Mn6AuAlC2 (P4/mmm)

Mn6AuAlC2 was modelled from Mn6AuGaC2 (P4/mmm; itself made from Mn3ZnC by substitution) by replacing Ga by Al.

Structure relaxed by PBE in our DFT code. Also run on that structure: r2SCAN (our DFT code) and AM05 (VASP). Relaxed separately: the machine-learned potential MACE-MPA-0.

Computing times, on virtual CPUs of a shared Intel Xeon (Granite Rapids) server
Method | k-points | One run
PBE (our DFT code) | 8×8×4 | 85 s on 4 CPUs
AM05 (VASP) | 8×8×4 | not given
r2SCAN (our DFT code) | 8×8×4 | 1.9 min on 2 CPUs
MACE-MPA-0 | n/a | under 1 s on 1 CPU
One run is the wall time to compute the 10-atom cell from scratch, at fixed geometry with those k-points, plus any analysis of its bands, orbitals and charges, which differs between methods.

The density of states is a broadened average over interpolated bands, and can be 20% or more from the value at the Fermi level itself. The formation energy's elemental references include diamond-cubic C and antiferromagnetic fcc Mn. Bulk Mn6AuAlC2 was computed with parallel spins. At its relaxed geometry under PBE, the lower of two antiparallel starts ends about 20 meV per magnetic atom higher, and no other order was tried.

Property | Method and value
Formation energy (eV/atom) | PBE gives −0.140, MACE-MPA-0 gives −0.145
Spin moment per atom (μB) | PBE gives 1.13, r2SCAN gives 1.74, AM05 gives 1.14
Volume per atom (Å³) | PBE gives 11.62, MACE-MPA-0 gives 11.91
Bulk modulus (GPa) | MACE-MPA-0 gives 151
Density of states at E_F (states/eV per atom) | PBE gives 0.65, r2SCAN gives 0.55, AM05 gives 0.77

It has no band gap in PBE, and the states at the Fermi level are mainly Mn d.

At 0 K, MACE-MPA-0 finds no imaginary vibration in a supercell of 40 atoms.

{"space_group": "P4/mmm (No. 123)", "abc_angstrom": [3.848, 3.848, 7.845], "angles": [90, 90, 90], "sites": [["C", "2h", 0.5, 0.5, 0.2517], ["Mn", "1c", 0.5, 0.5, 0], ["Mn", "4i", 0, 0.5, 0.2712], ["Mn", "1d", 0.5, 0.5, 0.5], ["Al", "1b", 0, 0, 0.5], ["Au", "1a", 0, 0, 0]]}